Triclinic NaLi5Cl3Br3 from first principles

This crystal was derived from Li2ClBr (P-4m2) by replacing 16.7% of the Li by Na in an ordered pattern.

Structure relaxed by HSE06 in a DFT program. Relaxed separately: r2SCAN and the machine-learned potential PET-OMAD-S.

Computing times, on virtual CPUs of a shared Intel Xeon server
Method | k-points | One run
HSE06 | 3×3×2 | 3.3 min on 1 CPU
r2SCAN | 5×5×3 | 4.8 min on 1 CPU
r2SCAN+rVV10 | 5×5×3 | 3.3 min on 1 CPU
PET-OMAD-S | n/a | under 1 s on 1 CPU
One run is the wall time to compute the 12-atom cell from scratch, at fixed geometry with those k-points, plus any analysis of its bands, orbitals and charges, which differs between methods. Semilocal runs correct the energies, forces and stresses of HSE06 for a coarse k-mesh, and a single run's time leaves them out.

The formation energy's elemental references include the Br2 molecule. The HSE06 k-mesh is coarse, which can put its gap about 0.05 eV off.

The crystal is triclinic (P1). Its primitive cell in POSCAR format:
NaLi5Cl3Br3
1.0
4.1276 -4.0835 0.0004
-4.129 -0.0008 -5.738
4.1327 4.089 -5.74
Na Li Cl Br
1 5 3 3
Direct
0.5825 0.652 0.0735
0.9054 0.3101 0.4197
0.245 0.9977 0.7356
0.9237 0.3455 0.9167
0.2585 0.0095 0.2645
0.5823 0.6796 0.587
0.681 0.3034 0.1768
0.9942 0.9978 0.5029
0.3123 0.6761 0.8126
0.0418 0.0302 0.9955
0.3099 0.6605 0.3493
0.6633 0.3376 0.666

Band gap (eV): HSE06 gives 6.06, r2SCAN gives 5.51
Formation energy (eV/atom): HSE06 gives −1.827, r2SCAN gives −1.930, PET-OMAD-S gives −1.724
Volume per atom (Å³): HSE06 gives 24.21, r2SCAN gives 24.00, PET-OMAD-S gives 23.59
Bulk modulus (GPa): PET-OMAD-S gives 21
Harmonic-mean electron mass (m_e): r2SCAN gives 0.465
Shear modulus (GPa): PET-OMAD-S gives 5

In HSE06 the gap is nearly direct in this ordered cell.

At 0 K, HSE06 finds no imaginary vibration at the zone centre. Its HSE06 energy of mixing from Li2ClBr and Na2ClBr in the P-4m2 structure is +5 meV/atom.